Ta4Cr2C3 (P3m1)

The starting structure is that of Ta2C (P-3m1), with 1/3 of the Ta replaced by Cr in one ordered arrangement.

The geometry is from r2SCAN (our DFT code, 500 eV cutoff) under symmetry constraints. Values from the hybrid HSE06 (our DFT code) and PBEsol (our DFT code) follow a separate relaxation.

Computing times, on virtual CPUs of a shared AMD EPYC server
Method | k-points | One run
r2SCAN (our DFT code) | 12×12×2 | 35 s on 1 CPU
r2SCAN (VASP) | 12×12×2 | not given
PBEsol (our DFT code) | 12×12×2 | 30 s on 1 CPU
TASK (VASP) | 12×12×2 | not given
r2SCAN+rVV10 (our DFT code) | 12×12×2 | 32 s on 1 CPU
HSE06 (our DFT code) | 11×11×2 | 52 s on 4 CPUs
HISS+SOC (our DFT code) | 11×11×2 | 3.2 min on 12 CPUs
PBEsol+DMFT (w2dynamics) | 14×14×4 | not given
One run is the wall time to compute the 9-atom cell from scratch, at fixed geometry with those k-points, plus any analysis of its bands, orbitals and charges, which differs between methods. DMFT's k-points and times are for primitive cells, which can have fewer atoms, and one run covers its bands and all the iterations of its loop.

The properties listed below are for a state with no moment on Cr. The formation energy's elemental references include diamond-cubic C. HSE06 tends to make a metal's bands too wide and its moments too large, so a GGA is often nearer to measurement. The density of states is a broadened average over interpolated bands, and can be 20% or more from the value at the Fermi level itself. A review of the runs doubts the density of states from r2SCAN (our DFT code), PBEsol (our DFT code), TASK (VASP) and r2SCAN+rVV10 (our DFT code), as the average over energy may be far from the value at the Fermi level itself, and can even change the other way.

The crystal is trigonal, P3m1 (No. 156), with a = 3.043 Å, c = 14.003 Å. Its sites are C 1a (0, 0, 0.0170), 1a (0, 0, 0.3384), 1a (0, 0, 0.6591); Cr 1b (1/3, 2/3, 0.0863), 1b (1/3, 2/3, 0.4074); Ta 1c (2/3, 1/3, 0.2475), 1c (2/3, 1/3, 0.5688), 1b (1/3, 2/3, 0.7497), 1c (2/3, 1/3, 0.9258).

At 0 K, PBEsol finds no imaginary vibration at the zone centre.

Property | Method and value
Formation energy (eV/atom) | r2SCAN gives −0.392, HSE06 gives −0.223, PBEsol gives −0.425
Volume per atom (Å³) | r2SCAN gives 12.48, HSE06 gives 12.34, PBEsol gives 12.30
Bulk modulus (GPa) | r2SCAN gives 261, HSE06 gives 271, PBEsol gives 262
Density of states at E_F (states/eV per atom) | r2SCAN gives 0.38, HSE06 gives 0.28, PBEsol gives 0.39
Shear modulus (GPa) | r2SCAN gives 139, HSE06 gives 148, PBEsol gives 142
Debye temperature from elasticity (K) | r2SCAN gives 472, HSE06 gives 485, PBEsol gives 475

It has no band gap in r2SCAN, and the states at the Fermi level are mainly Cr d and Ta d. It has none in HSE06 or HISS+SOC either. Dynamical mean-field theory (PBEsol+DMFT in w2dynamics; U = 4.5 eV and J = 0.7 eV on Cr d) describes the paramagnet at 600 K. Such results depend on U and J. The paramagnet is a Fermi liquid. It has a mass enhancement of 1.2 and no large unscreened d moment.